Relaxed structures: CoPtIr2Ge2Si6

Biaxial strain was applied to CoPtIr2Ge2Si6 in the (001) plane. Positive strain is tensile. Indices refer to the conventional cell of the ordered crystal (Pm). On the hexagonal axes of the simpler crystal in which Pt and Co aren't told apart, (001) is of the type {0001}. The atoms and the rest of the lattice relaxed, so that the only stress is the imposed one.

CoPtIr2Ge2Si6 (Pm), relaxed in r2SCAN+SOC:
{"group": "Pm", "cell": {"a": 7.01, "b": 3.942, "c": 7.046, "beta": 110.52}, "sites": [["Co", "1b", 0.5021, 0.5, 0.0034], ["Ge", "1a", 0.8711, 0, 0.6255], ["Ge", "1b", 0.3832, 0.5, 0.6435], ["Ir", "1a", 0.4952, 0, 0.4857], ["Ir", "1b", 0.9988, 0.5, 0.4941], ["Pt", "1a", 0.0006, 0, 0.0068], ["Si", "1a", 0.1263, 0, 0.3753], ["Si", "1a", 0.3887, 0, 0.1176], ["Si", "1a", 0.6145, 0, 0.8874], ["Si", "1b", 0.1472, 0.5, 0.8821], ["Si", "1b", 0.6176, 0.5, 0.3522], ["Si", "1b", 0.8548, 0.5, 0.1264]]}

CoPtIr2Ge2Si6 (Pm), -1% biaxial strain in the (001) plane, relaxed in r2SCAN:
{"group": "Pm", "cell": {"a": 6.955, "b": 3.902, "c": 7.143, "beta": 110.39}, "sites": [["Co", "1b", 0.5019, 0.5, 0.0036], ["Ge", "1a", 0.8728, 0, 0.6308], ["Ge", "1b", 0.3867, 0.5, 0.6481], ["Ir", "1a", 0.4946, 0, 0.4818], ["Ir", "1b", 0.999, 0.5, 0.4936], ["Pt", "1a", 0.9997, 0, 0.0068], ["Si", "1a", 0.1248, 0, 0.371], ["Si", "1a", 0.3892, 0, 0.1196], ["Si", "1a", 0.6132, 0, 0.8873], ["Si", "1b", 0.1456, 0.5, 0.8784], ["Si", "1b", 0.6161, 0.5, 0.3478], ["Si", "1b", 0.8565, 0.5, 0.1312]]}

CoPtIr2Ge2Si6 (Pm), -1% biaxial strain in the (001) plane, relaxed in PBEsol:
{"group": "Pm", "cell": {"a": 6.941, "b": 3.905, "c": 7.126, "beta": 110.23}, "sites": [["Co", "1b", 0.5022, 0.5, 0.0033], ["Ge", "1a", 0.8723, 0, 0.6309], ["Ge", "1b", 0.3862, 0.5, 0.6474], ["Ir", "1a", 0.4944, 0, 0.4826], ["Ir", "1b", 0.9985, 0.5, 0.4939], ["Pt", "1a", 0.0006, 0, 0.0069], ["Si", "1a", 0.1245, 0, 0.3715], ["Si", "1a", 0.3892, 0, 0.1195], ["Si", "1a", 0.6135, 0, 0.8863], ["Si", "1b", 0.1456, 0.5, 0.8786], ["Si", "1b", 0.6161, 0.5, 0.3485], ["Si", "1b", 0.8569, 0.5, 0.1305]]}

CoPtIr2Ge2Si6 (Pm), -1% biaxial strain in the (001) plane, relaxed in r2SCAN+SOC:
{"group": "Pm", "cell": {"a": 6.941, "b": 3.902, "c": 7.134, "beta": 110.2}, "sites": [["Co", "1b", 0.502, 0.5, 0.0034], ["Ge", "1a", 0.8724, 0, 0.6308], ["Ge", "1b", 0.3864, 0.5, 0.6479], ["Ir", "1a", 0.4945, 0, 0.482], ["Ir", "1b", 0.9989, 0.5, 0.4939], ["Pt", "1a", 0.9999, 0, 0.0068], ["Si", "1a", 0.1247, 0, 0.3708], ["Si", "1a", 0.3889, 0, 0.1197], ["Si", "1a", 0.6137, 0, 0.887], ["Si", "1b", 0.1456, 0.5, 0.8787], ["Si", "1b", 0.6161, 0.5, 0.3477], ["Si", "1b", 0.8569, 0.5, 0.1312]]}

CoPtIr2Ge2Si6 (Pm), -1% biaxial strain in the (001) plane, relaxed in HSE06:
{"group": "Pm", "cell": {"a": 6.954, "b": 3.891, "c": 7.117, "beta": 110.58}, "sites": [["Co", "1b", 0.5018, 0.5, 0.0034], ["Ge", "1a", 0.8726, 0, 0.6299], ["Ge", "1b", 0.3858, 0.5, 0.6469], ["Ir", "1a", 0.4949, 0, 0.4825], ["Ir", "1b", 0.9993, 0.5, 0.4943], ["Pt", "1a", 0.9996, 0, 0.0068], ["Si", "1a", 0.1252, 0, 0.3723], ["Si", "1a", 0.3892, 0, 0.1192], ["Si", "1a", 0.6128, 0, 0.8866], ["Si", "1b", 0.1459, 0.5, 0.8784], ["Si", "1b", 0.6167, 0.5, 0.3488], ["Si", "1b", 0.8561, 0.5, 0.1308]]}

CoPtIr2Ge2Si6 (Pm), -2% biaxial strain in the (001) plane, relaxed in r2SCAN:
{"group": "Pm", "cell": {"a": 6.885, "b": 3.863, "c": 7.236, "beta": 110.06}, "sites": [["Co", "1b", 0.5013, 0.5, 0.0039], ["Ge", "1a", 0.8743, 0, 0.6354], ["Ge", "1b", 0.3902, 0.5, 0.6525], ["Ir", "1a", 0.4943, 0, 0.4784], ["Ir", "1b", 0.9993, 0.5, 0.4924], ["Pt", "1a", 0.9988, 0, 0.006], ["Si", "1a", 0.1234, 0, 0.3663], ["Si", "1a", 0.3886, 0, 0.122], ["Si", "1a", 0.6126, 0, 0.8888], ["Si", "1b", 0.1437, 0.5, 0.8748], ["Si", "1b", 0.6148, 0.5, 0.344], ["Si", "1b", 0.8585, 0.5, 0.1354]]}

CoPtIr2Ge2Si6 (Pm), -2% biaxial strain in the (001) plane, relaxed in PBEsol:
{"group": "Pm", "cell": {"a": 6.871, "b": 3.866, "c": 7.215, "beta": 109.88}, "sites": [["Co", "1b", 0.5016, 0.5, 0.0036], ["Ge", "1a", 0.8739, 0, 0.6353], ["Ge", "1b", 0.3895, 0.5, 0.6514], ["Ir", "1a", 0.4942, 0, 0.4798], ["Ir", "1b", 0.9989, 0.5, 0.4927], ["Pt", "1a", 0.9997, 0, 0.0062], ["Si", "1a", 0.1234, 0, 0.367], ["Si", "1a", 0.3889, 0, 0.1219], ["Si", "1a", 0.6127, 0, 0.8873], ["Si", "1b", 0.1439, 0.5, 0.8752], ["Si", "1b", 0.615, 0.5, 0.345], ["Si", "1b", 0.8585, 0.5, 0.1344]]}

CoPtIr2Ge2Si6 (Pm), -2% biaxial strain in the (001) plane, relaxed in r2SCAN+SOC:
{"group": "Pm", "cell": {"a": 6.871, "b": 3.863, "c": 7.225, "beta": 109.84}, "sites": [["Co", "1b", 0.5016, 0.5, 0.0038], ["Ge", "1a", 0.8738, 0, 0.6355], ["Ge", "1b", 0.3897, 0.5, 0.6524], ["Ir", "1a", 0.4941, 0, 0.479], ["Ir", "1b", 0.9991, 0.5, 0.4926], ["Pt", "1a", 0.9992, 0, 0.006], ["Si", "1a", 0.1234, 0, 0.3659], ["Si", "1a", 0.3885, 0, 0.1222], ["Si", "1a", 0.6132, 0, 0.8883], ["Si", "1b", 0.1437, 0.5, 0.875], ["Si", "1b", 0.6148, 0.5, 0.344], ["Si", "1b", 0.8588, 0.5, 0.1353]]}

CoPtIr2Ge2Si6 (Pm), -2% biaxial strain in the (001) plane, relaxed in HSE06:
{"group": "Pm", "cell": {"a": 6.883, "b": 3.851, "c": 7.217, "beta": 110.19}, "sites": [["Co", "1b", 0.5014, 0.5, 0.0036], ["Ge", "1a", 0.8739, 0, 0.6352], ["Ge", "1b", 0.3894, 0.5, 0.6516], ["Ir", "1a", 0.4944, 0, 0.4787], ["Ir", "1b", 0.9995, 0.5, 0.4934], ["Pt", "1a", 0.9988, 0, 0.0061], ["Si", "1a", 0.1237, 0, 0.3672], ["Si", "1a", 0.3885, 0, 0.1218], ["Si", "1a", 0.6125, 0, 0.8877], ["Si", "1b", 0.144, 0.5, 0.8743], ["Si", "1b", 0.6155, 0.5, 0.3445], ["Si", "1b", 0.8584, 0.5, 0.1358]]}

CoPtIr2Ge2Si6 (Pm), -3% biaxial strain in the (001) plane, relaxed in r2SCAN:
{"group": "Pm", "cell": {"a": 6.814, "b": 3.824, "c": 7.338, "beta": 109.5}, "sites": [["Co", "1b", 0.5009, 0.5, 0.0051], ["Ge", "1a", 0.8756, 0, 0.64], ["Ge", "1b", 0.3933, 0.5, 0.6585], ["Ir", "1a", 0.4941, 0, 0.4765], ["Ir", "1b", 0.9994, 0.5, 0.4897], ["Pt", "1a", 0.9983, 0, 0.0043], ["Si", "1a", 0.1221, 0, 0.3597], ["Si", "1a", 0.388, 0, 0.126], ["Si", "1a", 0.6127, 0, 0.8906], ["Si", "1b", 0.1416, 0.5, 0.8696], ["Si", "1b", 0.6138, 0.5, 0.3405], ["Si", "1b", 0.8602, 0.5, 0.1394]]}

CoPtIr2Ge2Si6 (Pm), -3% biaxial strain in the (001) plane, relaxed in PBEsol:
{"group": "Pm", "cell": {"a": 6.801, "b": 3.826, "c": 7.306, "beta": 109.38}, "sites": [["Co", "1b", 0.5013, 0.5, 0.0046], ["Ge", "1a", 0.8748, 0, 0.6394], ["Ge", "1b", 0.3923, 0.5, 0.6563], ["Ir", "1a", 0.4939, 0, 0.4778], ["Ir", "1b", 0.999, 0.5, 0.4908], ["Pt", "1a", 0.9991, 0, 0.0048], ["Si", "1a", 0.1221, 0, 0.3615], ["Si", "1a", 0.3884, 0, 0.1251], ["Si", "1a", 0.6127, 0, 0.8888], ["Si", "1b", 0.1423, 0.5, 0.871], ["Si", "1b", 0.6141, 0.5, 0.3419], ["Si", "1b", 0.86, 0.5, 0.138]]}

CoPtIr2Ge2Si6 (Pm), -3% biaxial strain in the (001) plane, relaxed in r2SCAN+SOC:
{"group": "Pm", "cell": {"a": 6.801, "b": 3.823, "c": 7.33, "beta": 109.36}, "sites": [["Co", "1b", 0.5009, 0.5, 0.005], ["Ge", "1a", 0.8756, 0, 0.6398], ["Ge", "1b", 0.3932, 0.5, 0.6583], ["Ir", "1a", 0.4942, 0, 0.4772], ["Ir", "1b", 0.9994, 0.5, 0.4899], ["Pt", "1a", 0.9983, 0, 0.0042], ["Si", "1a", 0.1221, 0, 0.3595], ["Si", "1a", 0.3879, 0, 0.1262], ["Si", "1a", 0.6128, 0, 0.8904], ["Si", "1b", 0.1413, 0.5, 0.8697], ["Si", "1b", 0.6138, 0.5, 0.3406], ["Si", "1b", 0.8606, 0.5, 0.1392]]}

CoPtIr2Ge2Si6 (Pm), -3% biaxial strain in the (001) plane, relaxed in HSE06:
{"group": "Pm", "cell": {"a": 6.813, "b": 3.812, "c": 7.324, "beta": 109.57}, "sites": [["Co", "1b", 0.5008, 0.5, 0.0045], ["Ge", "1a", 0.8752, 0, 0.6404], ["Ge", "1b", 0.3924, 0.5, 0.6577], ["Ir", "1a", 0.4944, 0, 0.4769], ["Ir", "1b", 0.9995, 0.5, 0.4908], ["Pt", "1a", 0.9983, 0, 0.0045], ["Si", "1a", 0.1225, 0, 0.3606], ["Si", "1a", 0.3879, 0, 0.1261], ["Si", "1a", 0.6127, 0, 0.8889], ["Si", "1b", 0.1417, 0.5, 0.8689], ["Si", "1b", 0.6142, 0.5, 0.3406], ["Si", "1b", 0.8605, 0.5, 0.1402]]}

CoPtIr2Ge2Si6 (Pm), -3% biaxial strain in the (001) plane, other dimensions held, relaxed in r2SCAN:
{"group": "Pm", "cell": {"a": 6.814, "b": 3.824, "c": 7.025, "beta": 110.16}, "sites": [["Co", "1b", 0.502, 0.5, 0.0029], ["Ge", "1a", 0.8729, 0, 0.6336], ["Ge", "1b", 0.3867, 0.5, 0.6499], ["Ir", "1a", 0.4948, 0, 0.4841], ["Ir", "1b", 0.9987, 0.5, 0.4944], ["Pt", "1a", 0.0006, 0, 0.007], ["Si", "1a", 0.1245, 0, 0.3695], ["Si", "1a", 0.3895, 0, 0.1194], ["Si", "1a", 0.613, 0, 0.8844], ["Si", "1b", 0.1458, 0.5, 0.8778], ["Si", "1b", 0.6153, 0.5, 0.3462], ["Si", "1b", 0.8562, 0.5, 0.1307]]}

CoPtIr2Ge2Si6 (Pm), -3% biaxial strain in the (001) plane, other dimensions held, relaxed in PBEsol:
{"group": "Pm", "cell": {"a": 6.801, "b": 3.826, "c": 7.011, "beta": 110.01}, "sites": [["Co", "1b", 0.5023, 0.5, 0.0026], ["Ge", "1a", 0.8725, 0, 0.6339], ["Ge", "1b", 0.3865, 0.5, 0.649], ["Ir", "1a", 0.4945, 0, 0.4838], ["Ir", "1b", 0.9983, 0.5, 0.495], ["Pt", "1a", 0.0012, 0, 0.0074], ["Si", "1a", 0.1242, 0, 0.3703], ["Si", "1a", 0.3895, 0, 0.1189], ["Si", "1a", 0.6133, 0, 0.8838], ["Si", "1b", 0.1458, 0.5, 0.8781], ["Si", "1b", 0.6153, 0.5, 0.3467], ["Si", "1b", 0.8566, 0.5, 0.1305]]}

CoPtIr2Ge2Si6 (Pm), -3% biaxial strain in the (001) plane, other dimensions held, relaxed in r2SCAN+SOC:
{"group": "Pm", "cell": {"a": 6.801, "b": 3.823, "c": 7.019, "beta": 109.94}, "sites": [["Co", "1b", 0.5022, 0.5, 0.0028], ["Ge", "1a", 0.8726, 0, 0.6337], ["Ge", "1b", 0.3864, 0.5, 0.6499], ["Ir", "1a", 0.4948, 0, 0.4843], ["Ir", "1b", 0.9986, 0.5, 0.4946], ["Pt", "1a", 0.0008, 0, 0.0069], ["Si", "1a", 0.1244, 0, 0.3691], ["Si", "1a", 0.3892, 0, 0.1197], ["Si", "1a", 0.6135, 0, 0.8841], ["Si", "1b", 0.1457, 0.5, 0.8778], ["Si", "1b", 0.6154, 0.5, 0.3461], ["Si", "1b", 0.8566, 0.5, 0.1309]]}

CoPtIr2Ge2Si6 (Pm), -3% biaxial strain in the (001) plane, other dimensions held, relaxed in HSE06:
{"group": "Pm", "cell": {"a": 6.813, "b": 3.812, "c": 6.997, "beta": 110.3}, "sites": [["Co", "1b", 0.5021, 0.5, 0.0027], ["Ge", "1a", 0.8725, 0, 0.6331], ["Ge", "1b", 0.3858, 0.5, 0.649], ["Ir", "1a", 0.4949, 0, 0.4845], ["Ir", "1b", 0.9988, 0.5, 0.495], ["Pt", "1a", 0.0007, 0, 0.007], ["Si", "1a", 0.1248, 0, 0.3705], ["Si", "1a", 0.3895, 0, 0.119], ["Si", "1a", 0.613, 0, 0.8839], ["Si", "1b", 0.1462, 0.5, 0.8778], ["Si", "1b", 0.6158, 0.5, 0.3469], ["Si", "1b", 0.8559, 0.5, 0.1305]]}
